Relaxed structures: MoB2

In MoB2, one Mo atom in 8 was replaced by V, Mn or W. All runs used one cell of 24 atoms, in which the atoms and the lattice relaxed.

MoB2 (R-3m), relaxed in r2SCAN+rVV10:
{"group": "R-3m", "cell": {"a": 3.01, "c": 20.845}, "sites": [["B", "6c", 0, 0, 0.1817], ["B", "6c", 0, 0, 0.3322], ["Mo", "6c", 0, 0, 0.0755]]}

MoB2 (R-3m), relaxed in HSE06:
{"group": "R-3m", "cell": {"a": 3.003, "c": 20.71}, "sites": [["B", "6c", 0, 0, 0.182], ["B", "6c", 0, 0, 0.332], ["Mo", "6c", 0, 0, 0.0754]]}

V substituting for Mo in MoB2 (R-3m), 1 in 8, relaxed in r2SCAN:
{"group": "R3m", "cell": {"a": 6.008, "c": 20.783}, "sites": [["B", "3a", 0, 0, 0.1794], ["B", "3a", 0, 0, 0.3323], ["B", "3a", 0, 0, 0.668], ["B", "3a", 0, 0, 0.8184], ["B", "9b", 0.0006, 0.5003, 0.1813], ["B", "9b", 0.0015, 0.5007, 0.6684], ["B", "9b", 0.0027, 0.5014, 0.8178], ["B", "9b", 0.1682, 0.3364, 0.6669], ["Mo", "3a", 0, 0, 0.9245], ["Mo", "9b", 0.1667, 0.3334, 0.4087], ["Mo", "9b", 0.1673, 0.3345, 0.2577], ["V", "3a", 0, 0, 0.0747]]}

V substituting for Mo in MoB2 (R-3m), 1 in 8, relaxed in PBEsol:
{"group": "R3m", "cell": {"a": 5.982, "c": 20.703}, "sites": [["B", "3a", 0, 0, 0.1796], ["B", "3a", 0, 0, 0.3323], ["B", "3a", 0, 0, 0.6679], ["B", "3a", 0, 0, 0.8182], ["B", "9b", 0.0006, 0.5003, 0.1816], ["B", "9b", 0.0015, 0.5007, 0.6685], ["B", "9b", 0.0027, 0.5014, 0.8176], ["B", "9b", 0.1681, 0.3362, 0.6669], ["Mo", "3a", 0, 0, 0.9246], ["Mo", "9b", 0.1667, 0.3335, 0.4087], ["Mo", "9b", 0.1671, 0.3342, 0.2577], ["V", "3a", 0, 0, 0.0746]]}

V substituting for Mo in MoB2 (R-3m), 1 in 8, relaxed in r2SCAN+rVV10:
{"group": "R3m", "cell": {"a": 5.999, "c": 20.763}, "sites": [["B", "3a", 0, 0, 0.1794], ["B", "3a", 0, 0, 0.3323], ["B", "3a", 0, 0, 0.668], ["B", "3a", 0, 0, 0.8184], ["B", "9b", 0.0006, 0.5003, 0.1814], ["B", "9b", 0.0015, 0.5008, 0.6684], ["B", "9b", 0.0028, 0.5014, 0.8178], ["B", "9b", 0.1682, 0.3364, 0.6669], ["Mo", "3a", 0, 0, 0.9245], ["Mo", "9b", 0.1667, 0.3334, 0.4087], ["Mo", "9b", 0.1672, 0.3345, 0.2577], ["V", "3a", 0, 0, 0.0747]]}

V substituting for Mo in MoB2 (R-3m), 1 in 8, relaxed in HSE06:
{"group": "R3m", "cell": {"a": 5.987, "c": 20.62}, "sites": [["B", "3a", 0, 0, 0.1798], ["B", "3a", 0, 0, 0.3322], ["B", "3a", 0, 0, 0.6683], ["B", "3a", 0, 0, 0.8181], ["B", "9b", 0.0006, 0.5003, 0.1817], ["B", "9b", 0.0016, 0.5008, 0.6686], ["B", "9b", 0.003, 0.5015, 0.8174], ["B", "9b", 0.1682, 0.3365, 0.6668], ["Mo", "3a", 0, 0, 0.9246], ["Mo", "9b", 0.1668, 0.3336, 0.4085], ["Mo", "9b", 0.1675, 0.335, 0.2579], ["V", "3a", 0, 0, 0.0745]]}

Mn substituting for Mo in MoB2 (R-3m), 1 in 8, relaxed in r2SCAN:
{"group": "R3m", "cell": {"a": 5.999, "c": 20.669}, "sites": [["B", "3a", 0, 0, 0.1816], ["B", "3a", 0, 0, 0.3323], ["B", "3a", 0, 0, 0.668], ["B", "3a", 0, 0, 0.8211], ["B", "9b", 0.0021, 0.501, 0.6666], ["B", "9b", 0.1667, 0.3334, 0.1517], ["B", "9b", 0.1679, 0.3357, 0.5162], ["B", "9b", 0.1679, 0.3358, 0.6642], ["Mn", "3a", 0, 0, 0.9245], ["Mo", "3a", 0, 0, 0.0742], ["Mo", "9b", 0.1669, 0.3338, 0.2579], ["Mo", "9b", 0.1679, 0.3359, 0.4095]]}

Mn substituting for Mo in MoB2 (R-3m), 1 in 8, relaxed in PBEsol:
{"group": "R3m", "cell": {"a": 5.973, "c": 20.596}, "sites": [["B", "3a", 0, 0, 0.1818], ["B", "3a", 0, 0, 0.3322], ["B", "3a", 0, 0, 0.6679], ["B", "3a", 0, 0, 0.8208], ["B", "9b", 0.0019, 0.501, 0.6667], ["B", "9b", 0.1668, 0.3335, 0.1515], ["B", "9b", 0.1679, 0.3358, 0.6642], ["B", "9b", 0.168, 0.3359, 0.5164], ["Mn", "3a", 0, 0, 0.9245], ["Mo", "3a", 0, 0, 0.0743], ["Mo", "9b", 0.1669, 0.3337, 0.2579], ["Mo", "9b", 0.1679, 0.3358, 0.4094]]}

Mn substituting for Mo in MoB2 (R-3m), 1 in 8, relaxed in r2SCAN+rVV10:
{"group": "R3m", "cell": {"a": 5.991, "c": 20.648}, "sites": [["B", "3a", 0, 0, 0.1817], ["B", "3a", 0, 0, 0.3323], ["B", "3a", 0, 0, 0.668], ["B", "3a", 0, 0, 0.821], ["B", "9b", 0.0021, 0.501, 0.6665], ["B", "9b", 0.1667, 0.3334, 0.1516], ["B", "9b", 0.1679, 0.3358, 0.6642], ["B", "9b", 0.1679, 0.3359, 0.5163], ["Mn", "3a", 0, 0, 0.9246], ["Mo", "3a", 0, 0, 0.0742], ["Mo", "9b", 0.1669, 0.3338, 0.2579], ["Mo", "9b", 0.1679, 0.3359, 0.4095]]}

Mn substituting for Mo in MoB2 (R-3m), 1 in 8, relaxed in HSE06:
{"group": "R3m", "cell": {"a": 5.978, "c": 20.51}, "sites": [["B", "3a", 0, 0, 0.182], ["B", "3a", 0, 0, 0.3319], ["B", "3a", 0, 0, 0.6683], ["B", "3a", 0, 0, 0.8202], ["B", "9b", 0.0002, 0.5001, 0.8179], ["B", "9b", 0.0018, 0.5009, 0.6667], ["B", "9b", 0.1678, 0.3356, 0.6641], ["B", "9b", 0.1682, 0.3363, 0.5167], ["Mn", "3a", 0, 0, 0.9251], ["Mo", "3a", 0, 0, 0.0736], ["Mo", "9b", 0.167, 0.3341, 0.2581], ["Mo", "9b", 0.1678, 0.3357, 0.4094]]}

W substituting for Mo in MoB2 (R-3m), 1 in 8, relaxed in r2SCAN:
{"group": "R3m", "cell": {"a": 6.027, "c": 20.872}, "sites": [["B", "3a", 0, 0, 0.1816], ["B", "3a", 0, 0, 0.332], ["B", "3a", 0, 0, 0.6678], ["B", "3a", 0, 0, 0.8182], ["B", "9b", 0.0001, 0.5001, 0.3322], ["B", "9b", 0.0004, 0.5002, 0.6678], ["B", "9b", 0.1668, 0.3335, 0.1517], ["B", "9b", 0.1669, 0.3339, 0.5151], ["Mo", "3a", 0, 0, 0.0758], ["Mo", "9b", 0.0005, 0.5003, 0.9244], ["Mo", "9b", 0.0008, 0.5004, 0.0755], ["W", "3a", 0, 0, 0.9242]]}

W substituting for Mo in MoB2 (R-3m), 1 in 8, relaxed in PBEsol:
{"group": "R3m", "cell": {"a": 6.002, "c": 20.8}, "sites": [["B", "3a", 0, 0, 0.1818], ["B", "3a", 0, 0, 0.332], ["B", "3a", 0, 0, 0.6678], ["B", "3a", 0, 0, 0.818], ["B", "9b", 0.0001, 0.5001, 0.3322], ["B", "9b", 0.0003, 0.5001, 0.6679], ["B", "9b", 0.1668, 0.3335, 0.1515], ["B", "9b", 0.1668, 0.3336, 0.5152], ["Mo", "3a", 0, 0, 0.0758], ["Mo", "9b", 0.0005, 0.5002, 0.9245], ["Mo", "9b", 0.0007, 0.5003, 0.0754], ["W", "3a", 0, 0, 0.9242]]}

W substituting for Mo in MoB2 (R-3m), 1 in 8, relaxed in r2SCAN+rVV10:
{"group": "R3m", "cell": {"a": 6.018, "c": 20.852}, "sites": [["B", "3a", 0, 0, 0.1816], ["B", "3a", 0, 0, 0.332], ["B", "3a", 0, 0, 0.6678], ["B", "3a", 0, 0, 0.8182], ["B", "9b", 0.0001, 0.5001, 0.3322], ["B", "9b", 0.0004, 0.5002, 0.6678], ["B", "9b", 0.1668, 0.3335, 0.1517], ["B", "9b", 0.1669, 0.3338, 0.5151], ["Mo", "3a", 0, 0, 0.0758], ["Mo", "9b", 0.0005, 0.5003, 0.9244], ["Mo", "9b", 0.0007, 0.5004, 0.0755], ["W", "3a", 0, 0, 0.9242]]}

W substituting for Mo in MoB2 (R-3m), 1 in 8, relaxed in HSE06:
{"group": "R3m", "cell": {"a": 6.007, "c": 20.728}, "sites": [["B", "3a", 0, 0, 0.1822], ["B", "3a", 0, 0, 0.332], ["B", "3a", 0, 0, 0.6682], ["B", "3a", 0, 0, 0.818], ["B", "9b", 0.0002, 0.5001, 0.818], ["B", "9b", 0.0002, 0.5001, 0.182], ["B", "9b", 0.1668, 0.3336, 0.0011], ["B", "9b", 0.1668, 0.3337, 0.6653], ["Mo", "3a", 0, 0, 0.9243], ["Mo", "9b", 0.1669, 0.3339, 0.4087], ["Mo", "9b", 0.1672, 0.3344, 0.258], ["W", "3a", 0, 0, 0.0757]]}
